Relaxed structures: InBN2

Biaxial strain was applied to InBN2 in the (110) plane. Positive strain is tensile. Indices refer to the conventional cell of the ordered crystal (P-4m2). The atoms and the rest of the lattice relaxed, so that the only stress is the imposed one.

InBN2 (P-4m2), -1% biaxial strain in the (110) plane, relaxed in PBEsol (Quantum ESPRESSO):
{"group": "C222", "cell": {"a": 4.083, "b": 4.167, "c": 4.598}, "sites": [["B", "2c", 0, 0.5, 0.5], ["In", "2a", 0, 0, 0], ["N", "4k", 0.25, 0.25, 0.3279]]}

InBN2 (P-4m2), -0.5% biaxial strain in the (110) plane, relaxed in PBEsol (Quantum ESPRESSO):
{"group": "C222", "cell": {"a": 4.104, "b": 4.146, "c": 4.621}, "sites": [["B", "2c", 0, 0.5, 0.5], ["In", "2a", 0, 0, 0], ["N", "4k", 0.25, 0.25, 0.3277]]}

InBN2 (P-4m2), +0.5% biaxial strain in the (110) plane, relaxed in PBEsol (Quantum ESPRESSO):
{"group": "C222", "cell": {"a": 4.103, "b": 4.145, "c": 4.668}, "sites": [["B", "2c", 0, 0.5, 0.5], ["In", "2a", 0, 0, 0], ["N", "4k", 0.25, 0.25, 0.6725]]}

InBN2 (P-4m2), +1% biaxial strain in the (110) plane, relaxed in PBEsol (Quantum ESPRESSO):
{"group": "C222", "cell": {"a": 4.081, "b": 4.165, "c": 4.691}, "sites": [["B", "2c", 0, 0.5, 0.5], ["In", "2a", 0, 0, 0], ["N", "4k", 0.25, 0.25, 0.6727]]}

InBN2 (P-4m2), +1% biaxial strain in the (110) plane, other dimensions held, relaxed in PBEsol (Quantum ESPRESSO):
{"group": "C222", "cell": {"a": 4.124, "b": 4.165, "c": 4.691}, "sites": [["B", "2c", 0, 0.5, 0.5], ["In", "2a", 0, 0, 0], ["N", "4k", 0.25, 0.25, 0.6728]]}
